Relaxed structures: BaNiO3

In BaNiO3, one Ni atom in 6 was replaced by Al, Rh or Ir. All runs used one cell of 30 atoms, in which the atoms and the lattice relaxed.

Al substituting for Ni in BaNiO3 (P63mc), 1 in 6, spin-polarized, relaxed in PBEsol:
{"group": "R3", "cell": {"a": 9.679, "c": 14.356}, "sites": [["Al", "3a", 0, 0, 0.253], ["Ba", "9b", 0, 0.3358, 0.6732], ["Ba", "9b", 0.0024, 0.6691, 0.1657], ["Ni", "3a", 0, 0, 0.0862], ["Ni", "3a", 0, 0, 0.4197], ["Ni", "3a", 0, 0, 0.5869], ["Ni", "3a", 0, 0, 0.753], ["Ni", "3a", 0, 0, 0.919], ["O", "9b", 0, 0.8498, 0.3393], ["O", "9b", 0.0002, 0.1479, 0.8357], ["O", "9b", 0.0003, 0.1479, 0.5048], ["O", "9b", 0.1478, 0.1476, 0.6702], ["O", "9b", 0.1479, 0.1477, 0.0011], ["O", "9b", 0.1502, 0, 0.1666]]}

Al substituting for Ni in BaNiO3 (P63mc), 1 in 6, spin-polarized, relaxed in r2SCAN (doubtful):
{"group": "R-3", "cell": {"a": 9.793, "c": 14.354}, "sites": [["Al", "3a", 0, 0, 0], ["Ba", "18f", 0.0003, 0.3355, 0.4196], ["Ni", "3b", 0, 0, 0.5], ["Ni", "6c", 0, 0, 0.1667], ["Ni", "6c", 0, 0, 0.3338], ["O", "18f", 0.0001, 0.8521, 0.0859], ["O", "18f", 0.0001, 0.1462, 0.5828], ["O", "18f", 0.0002, 0.1464, 0.2518]]}

Rh substituting for Ni in BaNiO3 (P63mc), 1 in 6, spin-polarized, relaxed in PBEsol:
{"group": "R3", "cell": {"a": 9.695, "c": 14.525}, "sites": [["Ba", "9b", 0.0016, 0.6682, 0.4935], ["Ba", "9b", 0.0027, 0.3339, 0.665], ["Ni", "3a", 0, 0, 0.0837], ["Ni", "3a", 0, 0, 0.4254], ["Ni", "3a", 0, 0, 0.59], ["Ni", "3a", 0, 0, 0.7548], ["Ni", "3a", 0, 0, 0.9193], ["O", "9b", 0.0001, 0.852, 0.6726], ["O", "9b", 0.0002, 0.8523, 0.0019], ["O", "9b", 0.0002, 0.8467, 0.3446], ["O", "9b", 0.1477, 0.0002, 0.5076], ["O", "9b", 0.1481, 0.0001, 0.8372], ["O", "9b", 0.1541, 0.0002, 0.1643], ["Rh", "3a", 0, 0, 0.2543]]}

Rh substituting for Ni in BaNiO3 (P63mc), 1 in 6, spin-polarized, relaxed in HSE06:
{"group": "R3", "cell": {"a": 9.807, "c": 14.51}, "sites": [["Ba", "9b", 0.0004, 0.6646, 0.1627], ["Ba", "9b", 0.0032, 0.334, 0.6689], ["Ni", "3a", 0, 0, 0.0825], ["Ni", "3a", 0, 0, 0.4251], ["Ni", "3a", 0, 0, 0.5894], ["Ni", "3a", 0, 0, 0.7538], ["Ni", "3a", 0, 0, 0.9182], ["O", "9b", 0.0001, 0.1448, 0.8362], ["O", "9b", 0.0001, 0.8556, 0.0009], ["O", "9b", 0.0002, 0.85, 0.3444], ["O", "9b", 0.1444, 0.0001, 0.507], ["O", "9b", 0.1448, 0.1447, 0.6717], ["O", "9b", 0.1505, 0.0002, 0.1632], ["Rh", "3a", 0, 0, 0.2536]]}

Ir substituting for Ni in BaNiO3 (P63mc), 1 in 6, spin-polarized, relaxed in PBEsol:
{"group": "R3", "cell": {"a": 9.704, "c": 14.564}, "sites": [["Ba", "9b", 0, 0.6639, 0.1593], ["Ba", "9b", 0.0045, 0.3341, 0.6643], ["Ir", "3a", 0, 0, 0.2544], ["Ni", "3a", 0, 0, 0.0826], ["Ni", "3a", 0, 0, 0.4268], ["Ni", "3a", 0, 0, 0.5907], ["Ni", "3a", 0, 0, 0.755], ["Ni", "3a", 0, 0, 0.919], ["O", "9b", 0.0001, 0.1481, 0.8372], ["O", "9b", 0.0003, 0.8464, 0.344], ["O", "9b", 0.0003, 0.852, 0.0015], ["O", "9b", 0.1479, 0.0002, 0.5085], ["O", "9b", 0.1481, 0.1478, 0.6731], ["O", "9b", 0.1545, 0.0002, 0.1652]]}

Ir substituting for Ni in BaNiO3 (P63mc), 1 in 6, spin-polarized, relaxed in HSE06:
{"group": "R3", "cell": {"a": 9.8, "c": 14.602}, "sites": [["Ba", "9b", 0.0002, 0.6641, 0.1622], ["Ba", "9b", 0.004, 0.3341, 0.669], ["Ir", "3a", 0, 0, 0.2537], ["Ni", "3a", 0, 0, 0.0803], ["Ni", "3a", 0, 0, 0.4274], ["Ni", "3a", 0, 0, 0.5905], ["Ni", "3a", 0, 0, 0.7539], ["Ni", "3a", 0, 0, 0.9172], ["O", "9b", 0.0002, 0.8553, 0.9993], ["O", "9b", 0.0004, 0.8505, 0.3458], ["O", "9b", 0.1445, 0, 0.5086], ["O", "9b", 0.145, 0, 0.8357], ["O", "9b", 0.145, 0.1449, 0.6724], ["O", "9b", 0.1501, 0.0003, 0.1619]]}
